Crystal record: ZnCdSn6Te8 (I4/mmm)

This crystal was derived from CdSn3Te4 (P4/mmm) by replacing 50% of the Cd by Zn in an ordered pattern.

VASP relaxed the cell in r2SCAN, with PBE PAW potentials (Zn, Cd, Sn_d, Te), a 450 eV cutoff, Gaussian smearing of 0.1 eV. A copy was also relaxed with PBEsol (VASP) and the machine-learned potential PET-MAD-S 1.6.

Computing times, on virtual CPUs of a shared Intel Xeon server
Method | k-points | One run
r2SCAN (VASP) | 5×5×5 | not given
r2SCAN (GPAW) | 5×5×5 | 56 min on 8 CPUs
PBEsol (VASP) | 5×5×5 | not given
v2-sregTM (VASP) | 5×5×5 | not given
HSE06 (VASP) | 6×6×6 | not given
PET-MAD-S 1.6 | n/a | under 1 s on 1 CPU
One run is the wall time to compute the 16-atom cell from scratch, at fixed geometry with those k-points, plus any analysis of its bands, orbitals and charges, which differs between methods. HSE06 (VASP) takes its exact exchange from every second k-point along each axis.

A machine-learned potential finds that this structure, once disturbed, distorts and gains at least 19 meV per atom. The density of states is a broadened average over interpolated bands, and can be 20% or more from the value at the Fermi level itself.

The crystal is tetragonal (I4/mmm). Its primitive cell in fractional coordinates:
a, b, c = 6.277, 6.277, 13.221 Å; α, β, γ = 103.73°, 103.73°, 90°
Zn 0 0 0
Cd 0.5 0.5 0
Sn 0.2486 0.2486 0.4972
Sn 0.7514 0.7514 0.5028
Sn 0.1221 0.6221 0.2443
Sn 0.6221 0.1221 0.2443
Sn 0.3779 0.8779 0.7557
Sn 0.8779 0.3779 0.7557
Te 0 0.5 0
Te 0.5 0 0
Te 0.25 0.75 0.5
Te 0.75 0.25 0.5
Te 0.1157 0.1157 0.2315
Te 0.6243 0.6243 0.2486
Te 0.3757 0.3757 0.7514
Te 0.8843 0.8843 0.7685

At 0 K, PET-MAD-S 1.6 finds it unstable, with imaginary vibration at the zone centre (down to 90i cm⁻¹).

Property | Method and value
Formation energy (eV/atom) | r2SCAN gives −0.257, PBEsol gives −0.251, PET-MAD-S 1.6 gives −0.276
Volume per atom (Å³) | r2SCAN gives 30.67, PBEsol gives 29.51, PET-MAD-S 1.6 gives 30.85
Bulk modulus (GPa) | PET-MAD-S 1.6 gives 40
Density of states within 0.4 eV of E_F (states/eV per atom) | r2SCAN gives 0.18, PBEsol gives 0.22

It has no band gap in r2SCAN, and the states at the Fermi level are mainly Te p and Sn s. It has none in HSE06 either.